Relaxed structures from a DFT study of Cr on Mg's site in MgAl2O4 (Fd-3m)

They can include metastable forms and reference structures, such as a clean host or a free molecule. Learned potentials proposed many of the starting structures, and made any amorphous part.

A periodic cell (Al24CrMg11O48, charge +1, atomic moments summing to 2.7 μB), relaxed in r2SCAN:
84
Lattice="-8.0847 -4.0424 4.0424 -4.0424 4.0424 8.0847 -4.0424 8.0847 -4.0424" pbc="T T T"
Al -4.032 6.029 -2.023
O -5.932 6.19 -1.918
O -10.075 3.908 -0.119
O -4.137 6.192 -0.128
O -5.933 7.983 -0.128
Al -2.048 2.006 0.017
Al -8.069 4.042 0
Al -6.058 6.071 -0.006
O -3.939 1.909 0.118
O -6.179 4.165 0.108
O -7.996 5.955 0.114
Mg -7.089 1.002 1.024
Cr -11.076 5.052 1.018
Mg -7.082 9.085 1.003
O -3.939 0.111 1.917
O -10.209 1.899 1.918
O -2.132 1.906 1.916
O -8.003 4.167 1.903
O -6.176 5.958 1.9
Al -10.096 -0.021 2.039
Al -2.047 0.006 2.016
Al -4.054 2.023 2.026
Al -6.065 4.043 2.021
Al -8.064 6.071 2.028
O -5.967 2.134 2.132
O -4.157 3.935 2.123
O -12.188 3.97 2.088
O -8.21 7.962 2.135
O -8.184 -0.142 2.165
O -10.063 6.197 2.158
Mg -5.063 -1 3.025
Mg -9.093 3.032 3.049
Mg -5.05 7.06 3.031
O -4.158 2.129 3.932
O -5.962 3.941 3.928
O -8.212 6.163 3.928
O -8.148 -1.961 3.984
O -9.972 -0.137 3.951
Al -6.064 2.032 4.047
Al -4.05 4.038 4.032
O -9.999 7.981 3.953
Al -8.074 0.025 4.065
Al -12.12 4.053 4.073
Al -10.118 6.077 4.089
Al -8.091 8.07 4.055
O -6.174 0.109 4.17
O -7.974 1.918 4.159
O -10.221 4.165 4.155
O -12.025 5.959 4.169
O -6.172 8.165 4.166
O -7.975 9.974 4.161
Mg -11.108 1.009 5.05
Mg -7.074 5.054 5.066
Mg -11.128 9.103 5.069
O -3.938 4.142 5.947
O -7.976 0.121 5.966
O -6.174 1.928 5.96
O -12.023 4.153 5.967
O -10.231 5.958 5.975
O -7.965 8.172 5.971
Al -6.073 0.044 6.086
Al -8.089 2.035 6.073
Al -10.11 4.043 6.079
Al -12.141 6.06 6.078
O -9.999 2.136 6.175
O -8.202 3.94 6.183
O -14.048 6.158 6.179
O -5.931 6.154 6.204
O -12.261 7.978 6.196
Mg -9.096 -1.012 7.073
Mg -5.048 3.033 7.086
Mg -9.104 7.069 7.091
O -8.201 2.134 7.982
O -10.006 3.932 7.987
O -12.26 6.184 7.993
Al -10.108 2.017 8.083
Al -8.096 4.041 8.092
Al -14.158 6.016 8.083
O -10.221 0.104 8.187
O -12.017 1.906 8.193
O -6.174 4.149 8.204
O -10.219 1.894 10.006
Al -10.122 -0.019 10.071
Al -12.118 2.001 10.085

A periodic cell (Al24CrMg11O48, charge +4), relaxed in HSE06:
84
Lattice="-8.0847 -4.0424 4.0424 -4.0424 4.0424 8.0847 -4.0424 8.0847 -4.0424" pbc="T T T"
Al -4.021 5.886 -2.031
O -5.874 6.216 -1.958
O -4.088 6.238 -0.187
O -5.882 8.009 -0.176
Al -2.155 1.986 0.02
Al -7.941 4.068 0.004
Al -6.008 6.089 -0.037
O -3.97 1.888 0.127
O -10.171 4.099 0.075
O -6.114 4.189 0.083
O -7.941 5.969 0.091
Mg -7.088 1.008 1.036
Cr -11.11 5.047 1.012
Mg -7.076 9.099 0.993
O -3.981 0.102 1.917
O -10.212 1.852 1.911
O -2.128 1.88 1.898
O -7.961 4.192 1.876
O -10.175 5.999 1.944
O -6.11 5.977 1.862
Al -2.163 0.001 2.006
Al -4.075 2.02 2.028
Al -6.014 4.049 2.01
O -12.048 4.104 1.954
Al -7.938 6.064 1.988
O -5.97 2.155 2.126
O -4.132 3.923 2.098
O -8.25 7.917 2.09
O -8.161 -0.192 2.195
Mg -5.089 -1.009 3.033
Mg -9.107 3.077 3.016
Mg -5.017 7.038 3.027
O -4.157 2.136 3.923
O -5.934 3.974 3.904
O -8.263 6.123 3.859
O -10.032 7.917 3.872
O -9.928 -0.192 3.962
Al -6.062 2.082 4.026
Al -4.033 4.03 3.994
Al -8.103 8.015 4.019
O -8.009 -2.105 4.113
Al -8.072 0.161 4.05
O -7.981 1.984 4.142
O -6.192 0.134 4.162
Al -12.118 4.068 4.181
O -10.247 4.193 4.161
O -12.03 5.969 4.182
Al -10.133 6.065 4.186
O -6.176 8.09 4.163
O -7.962 9.936 4.161
Mg -11.087 1.008 5.034
Mg -11.129 9.1 5.046
Mg -7.071 5.046 5.051
O -7.96 0.133 5.93
O -6.177 1.982 5.945
O -3.906 4.148 5.947
O -7.959 8.089 5.946
Al -6.079 0.163 6.044
O -12.039 4.19 6.008
O -10.262 5.977 6.014
Al -8.096 2.081 6.061
Al -10.112 4.048 6.108
Al -12.16 6.089 6.115
Al -6.035 8.002 6.088
O -9.996 2.155 6.152
O -8.218 3.973 6.188
O -5.879 6.104 6.244
O -14.081 6.216 6.248
O -12.298 8.009 6.24
Mg -9.089 -1.009 7.033
Mg -5.039 3.045 7.084
Mg -9.095 7.038 7.106
Al -10.095 2.02 8.048
O -8.199 2.136 7.965
O -10.024 3.923 7.99
O -12.309 6.238 8.035
O -10.205 0.101 8.142
Al -8.128 4.03 8.09
Al -14.154 5.888 8.102
O -11.996 1.888 8.152
O -6.174 4.149 8.217
Al -10.117 0.001 9.96
O -10.224 1.88 9.995
Al -12.102 1.986 9.968

A periodic cell (Al24CrMg11O48, charge +3, net moment 1 μB), relaxed in HSE06:
84
Lattice="-8.0847 -4.0424 4.0424 -4.0424 4.0424 8.0847 -4.0424 8.0847 -4.0424" pbc="T T T"
Al -4.024 5.931 -2.038
O -5.889 6.209 -1.954
O -4.104 6.224 -0.178
O -5.89 8.004 -0.175
Al -2.111 1.996 0.021
O -10.141 4.054 0.038
Al -7.988 4.065 0.009
Al -6.025 6.083 -0.034
O -3.953 1.899 0.12
O -6.137 4.181 0.086
O -7.952 5.969 0.086
Mg -7.09 1.012 1.028
Cr -11.116 5.05 1.005
Mg -7.072 9.096 0.992
O -3.961 0.108 1.911
O -10.214 1.866 1.908
O -2.129 1.892 1.902
O -7.966 4.184 1.885
O -6.132 5.976 1.867
Al -2.118 0.006 1.995
Al -4.064 2.025 2.024
O -12.083 4.054 1.981
Al -6.03 4.05 2.01
O -10.147 6.052 1.974
Al -7.984 6.064 1.981
O -5.965 2.152 2.123
O -4.139 3.934 2.105
O -8.243 7.929 2.092
O -8.168 -0.172 2.18
Mg -5.079 -0.999 3.026
Mg -9.104 3.065 3.018
Mg -5.025 7.047 3.023
O -4.155 2.138 3.924
O -5.942 3.969 3.909
O -8.259 6.136 3.862
O -10.03 7.929 3.878
O -9.941 -0.172 3.953
Al -8.074 0.123 4.047
Al -6.061 2.071 4.025
Al -4.038 4.038 4.007
Al -8.102 8.033 4.019
O -8.046 -2.046 4.075
O -7.979 1.966 4.143
Al -12.112 4.064 4.133
Al -10.14 6.064 4.138
O -6.189 0.135 4.155
O -10.237 4.184 4.156
O -12.035 5.968 4.169
O -6.178 8.114 4.156
O -7.969 9.949 4.153
Mg -11.094 1.011 5.032
Mg -7.074 5.059 5.047
Mg -11.13 9.096 5.049
O -7.966 0.134 5.932
O -6.18 1.965 5.942
O -3.919 4.153 5.947
O -7.965 8.114 5.944
Al -6.08 0.125 6.041
O -12.035 4.181 5.985
O -10.254 5.975 5.99
Al -8.096 2.071 6.061
Al -10.111 4.05 6.093
Al -12.156 6.082 6.097
Al -6.042 8.025 6.079
O -9.999 2.151 6.156
O -8.212 3.969 6.179
O -5.89 6.124 6.231
O -14.075 6.209 6.232
O -12.297 8.003 6.232
Mg -9.096 -1 7.043
Mg -5.046 3.04 7.076
Mg -9.098 7.046 7.097
O -8.198 2.137 7.967
O -10.017 3.933 7.984
O -12.3 6.225 8.017
Al -10.097 2.025 8.057
Al -8.115 4.038 8.083
Al -14.159 5.931 8.098
O -10.21 0.108 8.16
O -12.002 1.9 8.169
O -6.175 4.153 8.203
Al -10.127 0.006 10.003
O -10.22 1.893 9.993
Al -12.1 1.996 10.01

A periodic cell (Al24CrMg11O48, charge +2, net moment 2 μB), relaxed in HSE06:
84
Lattice="-8.0847 -4.0424 4.0424 -4.0424 4.0424 8.0847 -4.0424 8.0847 -4.0424" pbc="T T T"
Al -4.02 5.998 -2.029
O -5.9 6.208 -1.934
O -4.115 6.216 -0.153
O -5.904 7.999 -0.149
Al -2.068 2.003 0.017
O -10.085 4.025 -0.004
Al -8.022 4.064 0.011
Al -6.035 6.081 -0.014
O -3.934 1.906 0.12
O -6.148 4.176 0.1
O -7.957 5.967 0.1
Mg -7.082 1.014 1.026
Cr -11.109 5.058 1.012
Mg -7.066 9.098 1.008
O -3.935 0.115 1.912
O -10.205 1.888 1.918
O -2.12 1.905 1.908
O -7.966 4.173 1.898
O -6.146 5.97 1.889
Al -10.085 -0.035 2.037
Al -2.069 0.013 2.008
Al -4.049 2.029 2.027
O -12.124 4.028 2.038
Al -6.038 4.05 2.02
O -10.082 6.086 2.031
Al -8.024 6.061 2.002
O -5.954 2.145 2.13
O -4.139 3.937 2.12
O -8.222 7.942 2.112
O -8.17 -0.154 2.171
Mg -5.055 -0.995 3.024
Mg -9.085 3.048 3.038
Mg -5.031 7.061 3.032
O -4.147 2.137 3.932
O -5.941 3.952 3.924
O -8.23 6.152 3.894
O -10.011 7.94 3.9
O -8.09 -2.006 4.032
O -9.951 -0.154 3.953
Al -6.055 2.047 4.036
Al -4.036 4.042 4.027
Al -8.087 8.055 4.034
Al -8.068 0.063 4.055
Al -12.11 4.065 4.099
Al -10.117 6.062 4.108
O -6.175 0.12 4.157
O -7.969 1.933 4.154
O -10.223 4.175 4.158
O -12.019 5.969 4.165
O -6.169 8.156 4.162
O -7.966 9.972 4.158
Mg -11.096 1.014 5.042
Mg -7.067 5.058 5.055
Mg -11.114 9.098 5.057
O -7.964 0.117 5.947
O -6.174 1.933 5.949
O -12.023 4.176 5.974
O -3.918 4.154 5.959
O -10.234 5.97 5.98
O -7.961 8.157 5.953
Al -6.071 0.066 6.05
Al -8.086 2.047 6.068
Al -10.102 4.049 6.087
Al -12.138 6.08 6.09
O -9.993 2.145 6.169
O -8.199 3.952 6.182
O -5.906 6.143 6.217
O -14.056 6.207 6.222
O -12.271 7.998 6.218
Mg -9.098 -0.995 7.069
Mg -5.05 3.03 7.072
Mg -9.09 7.061 7.094
O -8.191 2.136 7.976
O -10.003 3.937 7.985
O -12.276 6.215 8.008
Al -10.095 2.029 8.074
Al -8.095 4.041 8.087
Al -14.153 5.998 8.104
O -10.211 0.115 8.188
O -12.003 1.906 8.188
O -6.162 4.154 8.204
O -10.214 1.904 10.003
Al -10.115 0.013 10.053
Al -12.105 2.003 10.054

A periodic cell (Al24CrMg11O48, charge +1, net moment 3 μB), relaxed in HSE06:
84
Lattice="-8.0847 -4.0424 4.0424 -4.0424 4.0424 8.0847 -4.0424 8.0847 -4.0424" pbc="T T T"
Al -4.037 6.041 -2.016
O -5.928 6.191 -1.917
O -9.974 4.005 -0.12
O -4.134 6.193 -0.124
O -5.948 7.981 -0.102
Al -2.043 2.012 0.014
Al -8.042 4.056 -0.009
Al -6.048 6.074 0
O -3.931 1.91 0.113
O -6.155 4.165 0.108
O -7.956 5.962 0.107
Mg -7.072 1.011 1.018
Cr -11.111 5.03 1.012
Mg -7.076 9.103 1.019
O -3.936 0.114 1.914
O -10.213 1.924 1.91
O -2.134 1.914 1.915
O -7.971 4.161 1.902
O -6.159 5.958 1.908
Al -10.092 -0.011 2.03
Al -2.052 0.011 2.034
Al -4.045 2.027 2.025
Al -6.05 4.046 2.023
Al -8.05 6.059 2.01
O -5.952 2.139 2.133
O -4.146 3.936 2.129
O -12.243 4.004 2.148
O -10.037 6.125 2.085
O -8.21 7.957 2.125
O -8.18 -0.13 2.155
Mg -5.05 -1.009 3.032
Mg -9.079 3.04 3.044
Mg -5.041 7.071 3.034
O -9.968 -0.13 3.942
O -4.151 2.137 3.934
O -5.947 3.94 3.932
O -8.212 6.163 3.911
O -9.998 7.957 3.913
O -8.142 -1.961 3.981
Al -6.057 2.032 4.041
Al -4.036 4.044 4.037
Al -8.085 8.075 4.038
Al -8.069 0.028 4.053
Al -12.131 4.056 4.081
Al -10.112 6.059 4.072
O -6.17 0.111 4.156
O -7.967 1.918 4.155
O -10.22 4.161 4.152
O -12.016 5.961 4.167
O -6.171 8.185 4.159
O -7.963 10.009 4.159
Mg -11.104 9.103 5.046
Mg -11.104 1.011 5.051
Mg -7.067 5.061 5.055
O -7.967 0.111 5.952
O -6.17 1.918 5.953
O -12.015 4.165 5.967
O -3.916 4.155 5.959
O -10.214 5.958 5.963
O -7.963 8.185 5.951
Al -6.067 0.029 6.055
Al -8.081 2.032 6.066
Al -10.099 4.046 6.072
Al -12.122 6.074 6.075
O -9.989 2.139 6.17
O -8.19 3.941 6.175
O -14.04 6.191 6.195
O -5.923 6.161 6.199
O -12.225 7.981 6.174
Mg -9.09 -1.009 7.072
Mg -5.057 3.036 7.066
Mg -9.089 7.071 7.081
O -8.188 2.137 7.972
O -9.994 3.936 7.976
O -12.247 6.193 7.988
Al -10.098 2.027 8.077
Al -8.085 4.043 8.087
Al -14.139 6.041 8.086
O -10.208 0.114 8.187
O -12.009 1.91 8.192
O -6.163 4.155 8.206
O -10.208 1.914 9.989
Al -10.089 0.012 10.07
Al -12.108 2.012 10.08

A periodic cell (Al24CrMg11O48, net moment 4 μB), relaxed in HSE06:
84
Lattice="-8.0847 -4.0424 4.0424 -4.0424 4.0424 8.0847 -4.0424 8.0847 -4.0424" pbc="T T T"
Al -4.04 6.04 -2.005
Al -6.054 8.076 -2.014
O -5.955 6.166 -1.901
O -10.025 3.879 -0.167
O -4.159 6.146 -0.085
O -5.954 7.963 -0.105
Al -2.005 2.024 -0.007
Al -8.097 4.034 -0.011
Al -6.069 6.056 0.003
O -3.917 1.91 0.11
O -6.19 4.147 0.109
O -7.995 5.945 0.112
Mg -7.069 1.018 0.995
Cr -11.108 5.043 1.008
Mg -7.084 9.085 0.997
O -3.922 0.109 1.911
O -10.217 1.898 1.906
O -2.11 1.904 1.906
O -7.997 4.156 1.9
O -6.19 5.947 1.909
Al -4.034 2.02 2.016
Al -6.071 4.039 2.015
Al -8.098 6.067 2.026
O -8.194 -0.094 2.106
O -5.951 2.134 2.122
O -4.152 3.928 2.123
O -8.199 7.976 2.134
O -12.217 3.879 2.182
O -10.019 6.226 2.182
Mg -5.064 -1.011 3.026
Mg -9.11 3.034 3.026
Mg -5.059 7.067 3.023
O -8.168 -1.864 3.878
O -9.985 -0.11 3.926
O -4.151 2.135 3.92
O -5.954 3.935 3.919
O -8.199 6.174 3.936
Al -8.073 0.02 4.026
Al -6.059 2.028 4.035
Al -4.041 4.044 4.027
O -9.993 7.992 3.953
Al -8.091 8.082 4.047
O -6.166 0.126 4.149
O -7.97 1.923 4.144
Al -12.122 4.023 4.063
Al -10.111 6.074 4.062
O -6.179 8.184 4.145
O -10.212 4.153 4.165
O -12.017 5.944 4.162
O -7.978 9.982 4.159
Mg -7.07 5.053 5.048
Mg -11.101 1.002 5.061
Mg -11.123 9.102 5.06
O -7.973 0.127 5.947
O -3.932 4.153 5.929
O -6.167 1.924 5.95
O -12.011 4.145 5.96
O -10.219 5.955 5.962
O -7.97 8.185 5.96
Al -6.067 0.022 6.074
Al -8.077 2.031 6.058
Al -10.097 4.045 6.068
O -14.038 6.148 6.15
Al -12.134 6.056 6.061
O -9.985 2.137 6.172
O -8.185 3.938 6.176
O -5.945 6.174 6.166
O -12.243 7.969 6.166
Mg -9.074 -1.016 7.067
Mg -5.032 3.037 7.076
Mg -9.093 7.072 7.083
O -8.187 2.137 7.969
O -9.984 3.934 7.973
O -12.245 6.169 7.966
Al -10.096 2.022 8.075
Al -8.072 4.043 8.085
Al -14.157 6.04 8.068
O -10.211 0.107 8.177
O -12.01 1.912 8.179
O -6.152 4.155 8.201
O -10.209 1.905 9.976
Al -10.11 -0.017 10.077
Al -12.117 2.031 10.08
Al -14.142 4.04 10.099

A periodic cell (Al24CrMg11O48, charge -1, net moment 5 μB), relaxed in HSE06:
84
Lattice="-8.0847 -4.0424 4.0424 -4.0424 4.0424 8.0847 -4.0424 8.0847 -4.0424" pbc="T T T"
Al -4.049 6.063 -2.018
Al -6.071 8.07 -2.009
O -5.977 6.15 -1.897
O -9.923 3.858 -0.186
O -4.166 6.151 -0.087
O -5.976 7.959 -0.088
Al -2.025 2.026 -0.009
Al -8.08 4.032 -0.011
Al -6.067 6.055 0.006
O -3.941 1.904 0.112
O -6.169 4.14 0.114
O -7.962 5.945 0.115
Mg -7.06 1.009 1.004
Cr -11.105 5.067 1.003
Mg -7.078 9.099 1.002
O -3.953 0.093 1.922
O -10.218 1.902 1.903
O -2.157 1.903 1.91
O -7.957 4.149 1.911
O -6.17 5.946 1.92
Al -4.05 2.01 2.024
Al -6.063 4.04 2.02
Al -8.081 6.07 2.027
Al -10.092 8.095 2.031
O -8.203 -0.089 2.103
O -5.952 2.131 2.13
O -4.154 3.926 2.129
O -8.17 7.999 2.141
O -12.307 3.863 2.197
O -9.922 6.247 2.203
Mg -9.124 3.057 2.998
Mg -5.053 7.076 3.03
Mg -5.091 -1.05 3.068
O -8.268 -1.843 3.859
O -10.022 -0.088 3.92
O -4.155 2.131 3.928
O -5.949 3.932 3.928
Al -8.095 0.007 4.029
Al -6.066 2.03 4.044
Al -12.132 4.033 4.041
Al -4.034 4.035 4.032
Al -10.094 6.07 4.043
O -8.169 6.187 3.952
O -9.981 8 3.952
Al -8.078 8.093 4.045
O -7.98 1.929 4.143
O -6.167 8.198 4.146
O -6.177 0.138 4.153
O -10.211 4.149 4.165
O -12.006 5.945 4.16
O -7.97 9.989 4.152
Mg -7.075 5.041 5.048
Mg -11.119 9.101 5.045
Mg -11.12 1.01 5.062
O -7.97 0.137 5.947
O -3.924 4.15 5.925
O -6.165 1.932 5.959
O -12.008 4.141 5.952
O -10.203 5.946 5.952
O -7.976 8.198 5.955
Al -8.08 2.031 6.058
Al -10.103 4.039 6.059
O -14.019 6.147 6.143
Al -12.117 6.055 6.054
O -5.978 6.183 6.146
O -12.208 7.959 6.145
Al -14.131 8.067 6.051
Al -6.069 8.091 6.055
O -9.993 2.13 6.171
O -8.195 3.932 6.174
Mg -9.056 -1.048 7.034
Mg -5.02 3.066 7.103
Mg -9.092 7.076 7.068
O -8.195 2.13 7.968
O -9.994 3.926 7.969
O -12.207 6.149 7.956
Al -10.1 2.01 8.073
Al -8.091 4.034 8.09
Al -14.139 6.06 8.072
O -10.201 0.094 8.171
O -12.012 1.904 8.183
O -6.198 4.15 8.199
O -10.214 1.901 9.966
Al -12.133 2.026 10.1

A periodic cell (Al24CrMg11O48, charge +4), relaxed in DD-RSH-CAM:
84
Lattice="-8.0847 -4.0424 4.0424 -4.0424 4.0424 8.0847 -4.0424 8.0847 -4.0424" pbc="T T T"
Al -4.019 5.876 -2.033
O -5.867 6.222 -1.954
O -4.092 6.243 -0.194
O -5.875 8.006 -0.183
Al -2.161 1.984 0.023
Al -7.933 4.071 0.005
Al -6.005 6.092 -0.04
O -3.967 1.885 0.131
O -10.183 4.116 0.092
O -6.116 4.192 0.086
O -7.932 5.967 0.093
Mg -7.085 1.008 1.037
Cr -11.111 5.046 1.011
Mg -7.078 9.101 0.991
O -3.978 0.106 1.913
O -10.216 1.84 1.907
O -2.139 1.878 1.895
O -12.031 4.119 1.942
O -7.951 4.197 1.871
O -10.189 5.984 1.93
O -6.109 5.974 1.857
Al -2.169 0.003 2.004
Al -4.076 2.023 2.03
Al -6.013 4.048 2.012
Al -7.926 6.063 1.985
O -5.964 2.159 2.128
O -4.138 3.923 2.102
O -8.257 7.909 2.091
O -8.162 -0.198 2.2
Mg -5.09 -1.009 3.033
Mg -9.106 3.077 3.016
Mg -5.016 7.037 3.027
O -4.16 2.141 3.918
O -5.931 3.968 3.901
O -8.27 6.128 3.853
O -10.031 7.908 3.866
O -9.923 -0.198 3.961
Al -6.058 2.084 4.023
Al -4.035 4.029 3.992
Al -8.106 8.01 4.016
O -7.997 -2.121 4.125
Al -8.072 0.167 4.051
O -7.976 1.981 4.147
O -6.196 0.145 4.165
Al -12.117 4.071 4.189
O -10.251 4.197 4.171
O -12.029 5.967 4.191
Al -10.137 6.063 4.197
O -6.178 8.09 4.167
O -7.959 9.923 4.164
Mg -11.085 1.008 5.037
Mg -11.131 9.101 5.045
Mg -7.072 5.041 5.05
O -7.957 0.144 5.926
O -6.182 1.98 5.941
O -3.902 4.152 5.937
O -7.956 8.09 5.944
Al -6.08 0.171 6.042
O -12.036 4.192 6.006
O -10.265 5.974 6.014
Al -8.099 2.084 6.065
Al -10.111 4.047 6.109
Al -12.162 6.091 6.118
Al -6.031 7.998 6.091
O -9.995 2.159 6.158
O -8.222 3.968 6.191
O -5.874 6.107 6.248
O -12.306 8.006 6.248
O -14.077 6.222 6.255
Mg -9.09 -1.009 7.032
Mg -5.039 3.048 7.084
Mg -9.095 7.037 7.107
Al -10.093 2.023 8.046
O -8.204 2.141 7.963
O -10.02 3.923 7.985
O -12.316 6.243 8.03
O -10.209 0.106 8.144
Al -8.13 4.029 8.087
Al -14.156 5.877 8.104
O -11.991 1.885 8.155
O -6.185 4.152 8.221
Al -10.118 0.003 9.953
O -10.228 1.878 9.984
Al -12.1 1.984 9.962

A periodic cell (Al24CrMg11O48, charge +3, net moment 1 μB), relaxed in DD-RSH-CAM:
84
Lattice="-8.0847 -4.0424 4.0424 -4.0424 4.0424 8.0847 -4.0424 8.0847 -4.0424" pbc="T T T"
Al -4.022 5.93 -2.039
O -5.884 6.212 -1.951
O -4.106 6.228 -0.182
O -5.884 8.001 -0.179
Al -2.114 1.995 0.021
O -10.149 4.062 0.049
Al -7.985 4.066 0.009
Al -6.021 6.085 -0.036
O -3.949 1.897 0.124
O -6.14 4.184 0.088
O -7.942 5.965 0.09
Mg -7.084 1.012 1.029
Cr -11.116 5.052 1.005
Mg -7.075 9.099 0.989
O -3.957 0.11 1.908
O -10.216 1.849 1.905
O -2.14 1.889 1.897
O -7.957 4.189 1.878
O -6.135 5.974 1.863
Al -2.12 0.006 1.996
Al -4.067 2.026 2.025
O -12.072 4.062 1.973
Al -6.028 4.052 2.01
O -10.156 6.045 1.965
Al -7.98 6.063 1.981
O -5.961 2.158 2.125
O -4.144 3.93 2.107
O -8.249 7.924 2.093
O -8.168 -0.175 2.185
Mg -5.081 -1.003 3.027
Mg -9.106 3.067 3.015
Mg -5.026 7.046 3.025
O -4.159 2.143 3.919
O -5.939 3.964 3.904
O -8.263 6.138 3.859
O -10.028 7.924 3.873
O -9.937 -0.175 3.953
Al -8.072 0.123 4.05
Al -6.06 2.074 4.024
Al -4.04 4.037 4.003
Al -8.104 8.026 4.017
O -8.039 -2.055 4.083
O -7.977 1.961 4.144
Al -12.112 4.067 4.136
Al -10.141 6.063 4.142
O -6.192 0.147 4.156
O -10.243 4.189 4.164
O -12.031 5.966 4.18
O -6.18 8.121 4.161
O -7.966 9.934 4.156
Mg -11.093 1.012 5.037
Mg -7.075 5.051 5.047
Mg -11.132 9.1 5.046
O -7.965 0.147 5.93
O -6.182 1.958 5.94
O -3.912 4.157 5.937
O -7.96 8.121 5.941
Al -6.084 0.124 6.038
O -12.034 4.184 5.982
O -10.258 5.975 5.987
Al -8.097 2.074 6.061
Al -10.112 4.052 6.093
Al -12.158 6.085 6.101
Al -6.039 8.015 6.083
O -9.996 2.158 6.161
O -8.218 3.964 6.184
O -5.887 6.122 6.235
O -14.073 6.212 6.237
O -12.3 8.001 6.237
Mg -9.095 -1.002 7.041
Mg -5.044 3.044 7.078
Mg -9.097 7.047 7.096
O -8.203 2.143 7.962
O -10.014 3.93 7.977
O -12.304 6.227 8.015
Al -10.096 2.026 8.055
Al -8.118 4.038 8.083
Al -14.161 5.931 8.1
O -10.215 0.11 8.165
O -11.997 1.896 8.172
O -6.184 4.157 8.209
Al -10.125 0.006 10.002
O -10.225 1.888 9.982
Al -12.101 1.996 10.007

A periodic cell (Al24CrMg11O48, charge +2, net moment 2 μB), relaxed in DD-RSH-CAM:
84
Lattice="-8.0847 -4.0424 4.0424 -4.0424 4.0424 8.0847 -4.0424 8.0847 -4.0424" pbc="T T T"
Al -4.017 5.99 -2.032
O -5.893 6.214 -1.933
O -4.114 6.223 -0.16
O -5.896 7.998 -0.154
Al -2.073 2.002 0.019
O -10.087 4.027 -0.004
Al -8.017 4.067 0.014
Al -6.029 6.082 -0.017
O -3.933 1.902 0.122
O -6.148 4.18 0.102
O -7.947 5.966 0.102
Mg -7.082 1.013 1.029
Cr -11.109 5.058 1.012
Mg -7.067 9.099 1.007
O -3.936 0.117 1.909
O -10.208 1.88 1.914
O -2.127 1.901 1.905
O -7.957 4.176 1.896
O -6.146 5.967 1.884
Al -2.075 0.015 2.006
Al -4.051 2.028 2.026
O -12.124 4.029 2.037
Al -6.034 4.05 2.02
O -10.083 6.085 2.031
Al -8.017 6.059 1.999
O -5.951 2.149 2.134
O -4.141 3.933 2.121
O -8.229 7.935 2.114
O -8.173 -0.16 2.179
Mg -5.056 -0.997 3.025
Mg -9.087 3.05 3.036
Mg -5.031 7.061 3.032
O -9.943 -0.16 3.949
O -4.151 2.14 3.927
O -5.938 3.949 3.92
O -8.237 6.153 3.888
O -10.009 7.933 3.894
O -8.089 -2.007 4.033
Al -6.056 2.05 4.037
Al -4.036 4.041 4.024
Al -8.089 8.052 4.033
Al -8.064 0.068 4.058
Al -12.107 4.068 4.105
Al -10.122 6.06 4.112
O -6.177 0.127 4.16
O -7.967 1.934 4.156
O -10.225 4.178 4.166
O -12.018 5.966 4.176
O -6.173 8.156 4.165
O -7.963 9.964 4.159
Mg -11.093 1.013 5.041
Mg -7.068 5.056 5.055
Mg -11.115 9.099 5.055
O -7.962 0.125 5.945
O -6.175 1.932 5.948
O -7.958 8.155 5.949
Al -6.074 0.07 6.048
O -12.02 4.18 5.975
O -3.915 4.158 5.951
O -10.238 5.967 5.98
Al -8.085 2.049 6.067
Al -10.103 4.048 6.09
Al -12.14 6.082 6.095
O -9.988 2.148 6.172
O -8.203 3.949 6.186
O -5.9 6.145 6.223
O -14.056 6.213 6.229
O -12.277 7.997 6.225
Mg -9.096 -0.998 7.067
Mg -5.049 3.034 7.074
Mg -9.09 7.061 7.094
O -8.195 2.14 7.972
O -10.001 3.932 7.982
O -12.282 6.222 8.008
Al -10.096 2.027 8.072
Al -8.099 4.041 8.087
Al -14.155 5.992 8.105
O -10.213 0.117 8.187
O -12 1.902 8.19
O -6.171 4.158 8.208
Al -10.116 0.015 10.048
O -10.218 1.901 9.995
Al -12.104 2.002 10.05
Al -14.127 4.005 10.122

A periodic cell (Al24CrMg11O48, charge +1, net moment 3 μB), relaxed in DD-RSH-CAM:
84
Lattice="-8.0847 -4.0424 4.0424 -4.0424 4.0424 8.0847 -4.0424 8.0847 -4.0424" pbc="T T T"
Al -4.038 6.037 -2.015
O -5.925 6.194 -1.913
O -9.973 4 -0.122
O -4.139 6.194 -0.128
O -5.944 7.977 -0.108
Al -2.041 2.013 0.014
Al -8.043 4.055 -0.008
Al -6.05 6.074 0
O -3.926 1.908 0.116
O -6.161 4.167 0.111
O -7.954 5.957 0.111
Mg -7.071 1.011 1.018
Cr -11.111 5.028 1.012
Mg -7.076 9.102 1.017
O -3.929 0.119 1.909
O -10.217 1.921 1.905
O -2.134 1.911 1.911
O -7.968 4.165 1.899
O -6.164 5.954 1.905
Al -10.092 -0.012 2.03
Al -2.05 0.011 2.032
Al -4.044 2.028 2.025
Al -6.05 4.046 2.024
Al -8.052 6.059 2.011
O -5.947 2.142 2.137
O -4.15 3.933 2.133
O -12.245 3.999 2.149
O -10.037 6.132 2.085
O -8.213 7.954 2.129
O -8.184 -0.133 2.158
Mg -5.047 -1.005 3.03
Mg -9.077 3.037 3.045
Mg -5.041 7.071 3.033
O -9.964 -0.133 3.938
O -4.154 2.141 3.931
O -5.943 3.936 3.929
O -8.215 6.167 3.908
O -9.994 7.954 3.909
O -8.141 -1.954 3.981
Al -6.056 2.032 4.041
Al -4.036 4.045 4.038
Al -8.085 8.073 4.038
Al -8.069 0.029 4.053
Al -12.131 4.055 4.08
Al -10.112 6.059 4.071
O -6.173 0.115 4.159
O -7.963 1.914 4.159
O -10.223 4.165 4.154
O -12.012 5.957 4.168
O -6.175 8.189 4.162
O -7.96 10.005 4.163
Mg -11.106 9.102 5.047
Mg -11.104 1.011 5.052
Mg -7.067 5.059 5.055
O -7.963 0.115 5.949
O -6.173 1.913 5.949
O -7.96 8.188 5.948
O -12.011 4.167 5.962
O -3.914 4.16 5.958
O -10.218 5.954 5.958
Al -6.067 0.029 6.055
Al -8.081 2.032 6.066
Al -10.099 4.046 6.072
Al -12.122 6.074 6.073
O -9.985 2.142 6.175
O -8.194 3.936 6.179
O -14.036 6.194 6.198
O -5.92 6.166 6.202
O -12.231 7.977 6.179
Mg -9.093 -1.005 7.076
Mg -5.058 3.033 7.065
Mg -9.09 7.07 7.081
O -8.192 2.141 7.969
O -9.989 3.933 7.973
O -12.251 6.195 7.983
Al -10.098 2.029 8.079
Al -8.084 4.045 8.086
Al -14.138 6.037 8.085
O -10.213 0.119 8.194
O -12.006 1.908 8.197
O -6.165 4.16 8.208
O -10.211 1.912 9.988
Al -10.091 0.011 10.072
Al -12.108 2.013 10.081
